Relaxed structures: RbTlI2

In RbTlI2, one Tl atom in 7 was replaced by Cd, In or Pb. All runs used one cell of 28 atoms, in which the atoms and the lattice relaxed.

RbTlI2 (R-3m), relaxed in HSE06 (our DFT code):
{"group": "R-3m", "cell": {"a": 5.149, "c": 25.233}, "sites": [["I", "6c", 0, 0, 0.2463], ["Rb", "3a", 0, 0, 0], ["Tl", "3b", 0, 0, 0.5]]}

RbTlI2 (R-3m), relaxed in PBEsol (our DFT code):
{"group": "R-3m", "cell": {"a": 5.012, "c": 24.614}, "sites": [["I", "6c", 0, 0, 0.2452], ["Rb", "3a", 0, 0, 0], ["Tl", "3b", 0, 0, 0.5]]}

RbTlI2 (R-3m), relaxed in r2SCAN+rVV10 (our DFT code):
{"group": "R-3m", "cell": {"a": 5.038, "c": 24.777}, "sites": [["I", "6c", 0, 0, 0.2462], ["Rb", "3a", 0, 0, 0], ["Tl", "3b", 0, 0, 0.5]]}

RbTlI2 (R-3m), relaxed in HISS (our DFT code):
{"group": "R-3m", "cell": {"a": 5.11, "c": 25.048}, "sites": [["I", "6c", 0, 0, 0.246], ["Rb", "3a", 0, 0, 0], ["Tl", "3b", 0, 0, 0.5]]}

RbTlI2 (R-3m), relaxed in vdW-DF-cx (SIESTA):
{"group": "R-3m", "cell": {"a": 5.064, "c": 24.722}, "sites": [["I", "6c", 0, 0, 0.2458], ["Rb", "3a", 0, 0, 0], ["Tl", "3b", 0, 0, 0.5]]}

Cd substituting for Tl in RbTlI2 (R-3m), 1 in 7, spin-polarized, relaxed in HSE06 (our DFT code):
{"group": "R-3", "cell": {"a": 13.571, "c": 25.097}, "sites": [["Cd", "3a", 0, 0, 0], ["I", "6c", 0, 0, 0.2536], ["I", "18f", 0.044, 0.8155, 0.9228], ["I", "18f", 0.0495, 0.8099, 0.4133], ["Rb", "3b", 0, 0, 0.5], ["Rb", "18f", 0.0439, 0.8062, 0.1672], ["Tl", "18f", 0.0502, 0.8099, 0.6666]]}

Cd substituting for Tl in RbTlI2 (R-3m), 1 in 7, spin-polarized, relaxed in PBEsol (our DFT code):
{"group": "R-3", "cell": {"a": 13.21, "c": 24.481}, "sites": [["Cd", "3b", 0, 0, 0.5], ["I", "6c", 0, 0, 0.2451], ["I", "18f", 0.0431, 0.2269, 0.424], ["I", "18f", 0.0496, 0.2394, 0.9119], ["Rb", "3a", 0, 0, 0], ["Rb", "18f", 0.0432, 0.2381, 0.6676], ["Tl", "18f", 0.0505, 0.2405, 0.1667]]}

Cd substituting for Tl in RbTlI2 (R-3m), 1 in 7, spin-polarized, relaxed in r2SCAN (our DFT code):
{"group": "R-3", "cell": {"a": 13.472, "c": 24.931}, "sites": [["Cd", "3a", 0, 0, 0], ["I", "6c", 0, 0, 0.2539], ["I", "18f", 0.0434, 0.8156, 0.9229], ["I", "18f", 0.0495, 0.8101, 0.4129], ["Rb", "3b", 0, 0, 0.5], ["Rb", "18f", 0.0434, 0.8055, 0.1675], ["Tl", "18f", 0.0505, 0.8101, 0.6667]]}

Cd substituting for Tl in RbTlI2 (R-3m), 1 in 7, spin-polarized, relaxed in r2SCAN+rVV10 (our DFT code):
{"group": "R-3", "cell": {"a": 13.282, "c": 24.636}, "sites": [["Cd", "3b", 0, 0, 0.5], ["I", "6c", 0, 0, 0.2463], ["I", "18f", 0.0426, 0.2269, 0.4227], ["I", "18f", 0.0497, 0.2393, 0.9128], ["Rb", "3a", 0, 0, 0], ["Rb", "18f", 0.0429, 0.2384, 0.6677], ["Tl", "18f", 0.0508, 0.2405, 0.1668]]}

Cd substituting for Tl in RbTlI2 (R-3m), 1 in 7, spin-polarized, relaxed in HISS (our DFT code):
{"group": "R-3", "cell": {"a": 13.472, "c": 24.927}, "sites": [["Cd", "3b", 0, 0, 0.5], ["I", "6c", 0, 0, 0.2459], ["I", "18f", 0.0442, 0.2287, 0.4228], ["I", "18f", 0.0492, 0.2394, 0.9129], ["Rb", "3a", 0, 0, 0], ["Rb", "18f", 0.0441, 0.2378, 0.6674], ["Tl", "18f", 0.0501, 0.2403, 0.1666]]}

Cd substituting for Tl in RbTlI2 (R-3m), 1 in 7, spin-polarized, relaxed in vdW-DF-cx (SIESTA):
{"group": "R-3", "cell": {"a": 13.346, "c": 24.565}, "sites": [["Cd", "3a", 0, 0, 0], ["I", "6c", 0, 0, 0.2543], ["I", "18f", 0.0422, 0.8166, 0.923], ["I", "18f", 0.0497, 0.8105, 0.4124], ["Rb", "3b", 0, 0, 0.5], ["Rb", "18f", 0.0425, 0.8038, 0.1681], ["Tl", "18f", 0.0512, 0.81, 0.667]]}

In substituting for Tl in RbTlI2 (R-3m), 1 in 7, relaxed in HSE06 (our DFT code):
{"group": "R-3", "cell": {"a": 13.618, "c": 25.214}, "sites": [["I", "6c", 0, 0, 0.2537], ["I", "18f", 0.0473, 0.8102, 0.9206], ["I", "18f", 0.0478, 0.8096, 0.413], ["In", "3a", 0, 0, 0], ["Rb", "3b", 0, 0, 0.5], ["Rb", "18f", 0.0473, 0.8092, 0.1667], ["Tl", "18f", 0.0478, 0.8095, 0.6667]]}

In substituting for Tl in RbTlI2 (R-3m), 1 in 7, relaxed in PBEsol (our DFT code):
{"group": "R-3", "cell": {"a": 13.256, "c": 24.603}, "sites": [["I", "6c", 0, 0, 0.2549], ["I", "18f", 0.0472, 0.8103, 0.9218], ["I", "18f", 0.0478, 0.8096, 0.4118], ["In", "3a", 0, 0, 0], ["Rb", "3b", 0, 0, 0.5], ["Rb", "18f", 0.0472, 0.8091, 0.1668], ["Tl", "18f", 0.0479, 0.8095, 0.6667]]}

In substituting for Tl in RbTlI2 (R-3m), 1 in 7, relaxed in r2SCAN (our DFT code):
{"group": "R-3", "cell": {"a": 13.517, "c": 25.053}, "sites": [["I", "6c", 0, 0, 0.2539], ["I", "18f", 0.0473, 0.8101, 0.9208], ["I", "18f", 0.0478, 0.8096, 0.4128], ["In", "3a", 0, 0, 0], ["Rb", "3b", 0, 0, 0.5], ["Rb", "18f", 0.0473, 0.8092, 0.1667], ["Tl", "18f", 0.0478, 0.8095, 0.6667]]}

In substituting for Tl in RbTlI2 (R-3m), 1 in 7, relaxed in r2SCAN+rVV10 (our DFT code):
{"group": "R-3", "cell": {"a": 13.325, "c": 24.766}, "sites": [["I", "6c", 0, 0, 0.2538], ["I", "18f", 0.0472, 0.8101, 0.9207], ["I", "18f", 0.0478, 0.8096, 0.4129], ["In", "3a", 0, 0, 0], ["Rb", "3b", 0, 0, 0.5], ["Rb", "18f", 0.0473, 0.8092, 0.1667], ["Tl", "18f", 0.0479, 0.8096, 0.6667]]}

In substituting for Tl in RbTlI2 (R-3m), 1 in 7, relaxed in HISS (our DFT code):
{"group": "R-3", "cell": {"a": 13.518, "c": 25.038}, "sites": [["I", "6c", 0, 0, 0.246], ["I", "18f", 0.0474, 0.2374, 0.4208], ["I", "18f", 0.0478, 0.2382, 0.9127], ["In", "3b", 0, 0, 0.5], ["Rb", "3a", 0, 0, 0], ["Rb", "18f", 0.0474, 0.238, 0.6667], ["Tl", "18f", 0.0478, 0.2383, 0.1667]]}

In substituting for Tl in RbTlI2 (R-3m), 1 in 7, relaxed in vdW-DF-cx (SIESTA):
{"group": "R-3", "cell": {"a": 13.396, "c": 24.705}, "sites": [["I", "6c", 0, 0, 0.2541], ["I", "18f", 0.0473, 0.81, 0.921], ["I", "18f", 0.0478, 0.8095, 0.4125], ["In", "3a", 0, 0, 0], ["Rb", "3b", 0, 0, 0.5], ["Rb", "18f", 0.0473, 0.8092, 0.1667], ["Tl", "18f", 0.0477, 0.8094, 0.6667]]}

Pb substituting for Tl in RbTlI2 (R-3m), 1 in 7, spin-polarized, relaxed in HSE06 (our DFT code):
{"group": "R-3", "cell": {"a": 13.837, "c": 24.341}, "sites": [["I", "6c", 0, 0, 0.2486], ["I", "18f", 0.0488, 0.2413, 0.9148], ["I", "18f", 0.0491, 0.242, 0.4268], ["Pb", "3b", 0, 0, 0.5], ["Rb", "3a", 0, 0, 0], ["Rb", "18f", 0.0464, 0.2341, 0.6636], ["Tl", "18f", 0.0435, 0.233, 0.1661]]}

Pb substituting for Tl in RbTlI2 (R-3m), 1 in 7, spin-polarized, relaxed in PBEsol (our DFT code):
{"group": "R-3", "cell": {"a": 13.506, "c": 23.619}, "sites": [["I", "6c", 0, 0, 0.2547], ["I", "18f", 0.0471, 0.807, 0.4129], ["I", "18f", 0.0474, 0.813, 0.927], ["Pb", "3a", 0, 0, 0], ["Rb", "3b", 0, 0, 0.5], ["Rb", "18f", 0.0458, 0.8099, 0.1663], ["Tl", "18f", 0.045, 0.8103, 0.6658]]}

Pb substituting for Tl in RbTlI2 (R-3m), 1 in 7, spin-polarized, relaxed in r2SCAN (our DFT code):
{"group": "R-3", "cell": {"a": 13.785, "c": 24.027}, "sites": [["I", "6c", 0, 0, 0.2521], ["I", "18f", 0.0484, 0.8071, 0.4146], ["I", "18f", 0.0498, 0.8063, 0.9265], ["Pb", "3a", 0, 0, 0], ["Rb", "3b", 0, 0, 0.5], ["Rb", "18f", 0.0466, 0.813, 0.1635], ["Tl", "18f", 0.0431, 0.8108, 0.6657]]}

Pb substituting for Tl in RbTlI2 (R-3m), 1 in 7, spin-polarized, relaxed in r2SCAN+rVV10 (our DFT code):
{"group": "R-3", "cell": {"a": 13.678, "c": 23.411}, "sites": [["I", "6c", 0, 0, 0.2526], ["I", "18f", 0.0487, 0.8067, 0.415], ["I", "18f", 0.0498, 0.8059, 0.9265], ["Pb", "3a", 0, 0, 0], ["Rb", "3b", 0, 0, 0.5], ["Rb", "18f", 0.0461, 0.8132, 0.1634], ["Tl", "18f", 0.043, 0.8113, 0.6653]]}

Pb substituting for Tl in RbTlI2 (R-3m), 1 in 7, spin-polarized, relaxed in HISS (our DFT code):
{"group": "R-3", "cell": {"a": 13.753, "c": 24.118}, "sites": [["I", "6c", 0, 0, 0.2483], ["I", "18f", 0.0486, 0.2414, 0.9145], ["I", "18f", 0.0496, 0.2434, 0.4269], ["Pb", "3b", 0, 0, 0.5], ["Rb", "3a", 0, 0, 0], ["Rb", "18f", 0.0465, 0.2338, 0.6634], ["Tl", "18f", 0.0433, 0.2325, 0.166]]}

Pb substituting for Tl in RbTlI2 (R-3m), 1 in 7, spin-polarized, relaxed in vdW-DF-cx (SIESTA):
{"group": "R-3", "cell": {"a": 13.842, "c": 22.902}, "sites": [["I", "6c", 0, 0, 0.2537], ["I", "18f", 0.0488, 0.8062, 0.4146], ["I", "18f", 0.0495, 0.8079, 0.9275], ["Pb", "3a", 0, 0, 0], ["Rb", "3b", 0, 0, 0.5], ["Rb", "18f", 0.0455, 0.8128, 0.1637], ["Tl", "18f", 0.0435, 0.8113, 0.6648]]}
